Relaxed structures: Pd4GeSi3

A uniaxial stress strained Pd4GeSi3 along [100]. Positive strain is tensile. Indices refer to the conventional cell of the ordered crystal (Pm). The atoms and the rest of the lattice relaxed, so that the only stress is the imposed one.

Pd4GeSi3 (Pm), relaxed in PBE (VASP):
{"group": "Pm", "cell": {"a": 5.687, "b": 3.483, "c": 6.236, "beta": 90.03}, "sites": [["Ge", "1b", 0.3218, 0.5, 0.9255], ["Pd", "1a", 0.5099, 0, 0.6825], ["Pd", "1a", 0.9949, 0, 0.8048], ["Pd", "1b", 0.4985, 0.5, 0.3117], ["Pd", "1b", 0.9921, 0.5, 0.1984], ["Si", "1a", 0.1803, 0, 0.4286], ["Si", "1a", 0.6815, 0, 0.076], ["Si", "1b", 0.8209, 0.5, 0.5725]]}

Pd4GeSi3 (Pm), -1% uniaxial strain along [100], relaxed in PBE (VASP):
{"group": "Pm", "cell": {"a": 5.631, "b": 3.511, "c": 6.23, "beta": 90.01}, "sites": [["Ge", "1b", 0.323, 0.5, 0.9243], ["Pd", "1a", 0.5094, 0, 0.682], ["Pd", "1a", 0.9957, 0, 0.8053], ["Pd", "1b", 0.4979, 0.5, 0.3122], ["Pd", "1b", 0.992, 0.5, 0.1978], ["Si", "1a", 0.1792, 0, 0.4272], ["Si", "1a", 0.6812, 0, 0.0774], ["Si", "1b", 0.8216, 0.5, 0.5737]]}

Pd4GeSi3 (Pm), +1% uniaxial strain along [100], relaxed in PBE (VASP):
{"group": "Pm", "cell": {"a": 5.745, "b": 3.452, "c": 6.238, "beta": 90.06}, "sites": [["Ge", "1b", 0.3204, 0.5, 0.9266], ["Pd", "1a", 0.5107, 0, 0.6829], ["Pd", "1a", 0.9941, 0, 0.8044], ["Pd", "1b", 0.4991, 0.5, 0.3112], ["Pd", "1b", 0.9921, 0.5, 0.199], ["Si", "1a", 0.1816, 0, 0.4299], ["Si", "1a", 0.6817, 0, 0.0746], ["Si", "1b", 0.8203, 0.5, 0.5713]]}

Pd4GeSi3 (Pm), +2% uniaxial strain along [100], relaxed in PBE (VASP):
{"group": "Pm", "cell": {"a": 5.801, "b": 3.424, "c": 6.24, "beta": 90.09}, "sites": [["Ge", "1b", 0.3191, 0.5, 0.9275], ["Pd", "1a", 0.5114, 0, 0.6833], ["Pd", "1a", 0.9933, 0, 0.8042], ["Pd", "1b", 0.4997, 0.5, 0.3108], ["Pd", "1b", 0.9922, 0.5, 0.1995], ["Si", "1a", 0.1828, 0, 0.4311], ["Si", "1a", 0.6819, 0, 0.0734], ["Si", "1b", 0.8197, 0.5, 0.5701]]}

Pd4GeSi3 (Pm), +2% uniaxial strain along [100], other dimensions held, relaxed in PBE (VASP):
{"group": "Pm", "cell": {"a": 5.801, "b": 3.483, "c": 6.235, "beta": 90.03}, "sites": [["Ge", "1b", 0.3188, 0.5, 0.9254], ["Pd", "1a", 0.5101, 0, 0.6833], ["Pd", "1a", 0.9925, 0, 0.8037], ["Pd", "1b", 0.5007, 0.5, 0.3103], ["Pd", "1b", 0.9932, 0.5, 0.2003], ["Si", "1a", 0.1831, 0, 0.429], ["Si", "1a", 0.6827, 0, 0.0756], ["Si", "1b", 0.8188, 0.5, 0.5723]]}
